Relaxed structures: HfTiGe2Si2

Films of HfTiGe2Si2 with (100) faces were cut to different thicknesses. Each has the bulk's composition, and bare surfaces. Indices refer to the conventional cell of the ordered crystal (C2). The in-plane lattice was held at the bulk's, and all atoms relaxed.

HfTiGe2Si2 (C2), relaxed in PBE (GPAW):
{"group": "C2", "cell": {"a": 5.052, "b": 8.654, "c": 5.112, "beta": 119.5}, "sites": [["Ge", "2a", 0, 0.1627, 0], ["Ge", "2b", 0, 0.5848, 0.5], ["Hf", "2b", 0, 0.2513, 0.5], ["Si", "2a", 0, 0.8424, 0], ["Si", "2b", 0, 0.9109, 0.5], ["Ti", "2a", 0, 0.4979, 0]]}

The (100) surface of HfTiGe2Si2 (C2), 4.4 Å film, relaxed in PBE (GPAW):
12
Lattice="8.6535 0 0 0 5.1124 0 0 0 15.1965" pbc="T T F"
Ge 2.525 1.56 5.502
Ge 8.122 3.764 6.019
Ti 0.149 1.186 6.491
Si 4.425 0.666 6.767
Hf 2.124 4.023 7.033
Si 6.451 2.241 7.144
Si 2.124 1.487 8.053
Hf 6.451 4.817 8.163
Si 0.098 3.063 8.429
Ti 4.476 2.542 8.705
Ge 3.796 5.077 9.177
Ge 6.852 2.168 9.694

The (100) surface of HfTiGe2Si2 (C2), 6.6 Å film, relaxed in PBE (GPAW):
18
Lattice="8.6535 0 0 0 5.1124 0 0 0 17.3931" pbc="T T F"
Ge 7.978 3.804 6.321
Ge 2.813 1.274 6.397
Hf 2.094 3.807 6.503
Ti 8.637 1.218 6.643
Si 4.883 4.018 6.609
Si 5.955 1.729 6.688
Si 1.43 2.486 8.697
Ti 4.291 2.486 8.697
Ge 7.444 2.486 8.697
Si 0.76 5.042 8.697
Ge 3.53 5.042 8.697
Hf 6.523 5.042 8.697
Si 5.955 3.242 10.705
Si 4.883 0.954 10.784
Ti 8.637 3.753 10.75
Hf 2.094 1.164 10.89
Ge 2.813 3.697 10.996
Ge 7.978 1.167 11.072

The (100) surface of HfTiGe2Si2 (C2), 8.8 Å film, relaxed in PBE (GPAW):
24
Lattice="8.6535 0 0 0 5.1124 0 0 0 19.5896" pbc="T T F"
Ge 2.697 1.262 6.408
Ge 8.031 3.818 6.384
Si 4.82 4.007 6.458
Hf 2.087 3.783 6.562
Ti 8.634 1.223 6.721
Si 6.1 1.966 6.654
Hf 6.447 5.06 8.51
Ti 4.332 2.485 8.634
Ge 3.566 5.106 8.573
Si 1.395 2.365 8.741
Ge 7.374 2.518 8.833
Si 0.765 4.927 8.754
Si 5.091 1.287 10.836
Ge 3.048 3.696 10.757
Si 5.721 3.849 10.849
Ge 7.893 1.108 11.017
Ti 0.005 3.729 10.955
Hf 2.12 1.154 11.08
Si 1.773 4.248 12.935
Ti 4.307 4.991 12.869
Hf 6.414 2.43 13.028
Si 0.494 2.207 13.132
Ge 3.704 2.396 13.205
Ge 7.023 4.952 13.181
